Relaxed structures: TaMoN

Films of TaMoN with (100) faces were cut to different thicknesses. Each has the bulk's composition, and bare surfaces. The in-plane lattice was held at the bulk's, and all atoms relaxed.

The (100) surface of TaMoN (P4/nmm), 4.6 Å film, relaxed in PBEsol (VASP):
9
Lattice="3.0684 0 0 0 7.7523 0 0 0 16.0684" pbc="T T F"
N 0 2.876 6.503
Ta 0 4.864 6.612
Mo 0 0.857 6.676
Ta 1.534 2.815 8.034
N 1.534 4.968 8.034
Mo 1.534 7.086 8.034
Mo 0 0.857 9.393
Ta 0 4.864 9.456
N 0 2.876 9.565

The (100) surface of TaMoN (P4/nmm), 4.6 Å film, relaxed in vdW-DF2 (SIESTA):
9
Lattice="3.1471 0 0 0 8.0514 0 0 0 16.0684" pbc="T T F"
N 0 3.011 6.467
Mo 0 0.9 6.625
Ta 0 5.011 6.567
Ta 1.574 2.897 8.034
N 1.574 5.17 8.034
Mo 1.574 7.39 8.034
Mo 0 0.9 9.443
Ta 0 5.011 9.502
N 0 3.011 9.601

The (100) surface of TaMoN (P4/nmm), 6.1 Å film, relaxed in PBEsol (VASP):
12
Lattice="3.0684 0 0 0 7.7523 0 0 0 17.6025" pbc="T T F"
N 0 2.859 6.492
Mo 0 0.808 6.575
Ta 0 4.856 6.652
Ta 1.534 2.611 8.014
Mo 1.534 7.038 7.963
N 1.534 4.848 8.055
N 0 2.904 9.548
Mo 0 0.714 9.639
Ta 0 5.141 9.588
Ta 1.534 2.897 10.95
Mo 1.534 6.944 11.028
N 1.534 4.893 11.111

The (100) surface of TaMoN (P4/nmm), 6.1 Å film, relaxed in vdW-DF2 (SIESTA):
12
Lattice="3.1471 0 0 0 8.0514 0 0 0 17.6025" pbc="T T F"
Mo 0 0.867 6.523
N 0 3.047 6.459
Ta 0 5.063 6.602
Mo 1.574 7.328 7.917
Ta 1.574 2.676 7.981
N 1.574 5.023 8.049
N 0 3.029 9.554
Ta 0 5.376 9.622
Mo 0 0.723 9.685
Ta 1.574 2.989 11.001
N 1.574 5.004 11.143
Mo 1.574 7.184 11.08

The (100) surface of TaMoN (P4/nmm), 7.7 Å film, relaxed in PBEsol (VASP):
15
Lattice="3.0684 0 0 0 7.7523 0 0 0 19.1367" pbc="T T F"
N 0 2.865 6.491
Mo 0 0.843 6.561
Ta 0 4.847 6.616
Ta 1.534 2.674 8.043
Mo 1.534 7.068 7.965
N 1.534 4.892 8.068
Mo 0 0.781 9.568
N 0 2.946 9.568
Ta 0 5.217 9.568
Ta 1.534 2.674 11.093
N 1.534 4.892 11.069
Mo 1.534 7.068 11.171
Ta 0 4.847 12.521
Mo 0 0.843 12.576
N 0 2.865 12.645

The (100) surface of TaMoN (P4/nmm), 7.7 Å film, relaxed in vdW-DF2 (SIESTA):
15
Lattice="3.1471 0 0 0 8.0514 0 0 0 19.1367" pbc="T T F"
Mo 0 0.895 6.483
N 0 3.042 6.462
Ta 0 5.052 6.551
Mo 1.574 7.336 7.899
Ta 1.574 2.718 8.001
N 1.574 5.046 8.045
Mo 0 0.773 9.568
N 0 3.04 9.568
Ta 0 5.46 9.568
Ta 1.574 2.718 11.136
N 1.574 5.046 11.091
Mo 1.574 7.336 11.238
Ta 0 5.052 12.585
Mo 0 0.895 12.654
N 0 3.042 12.675
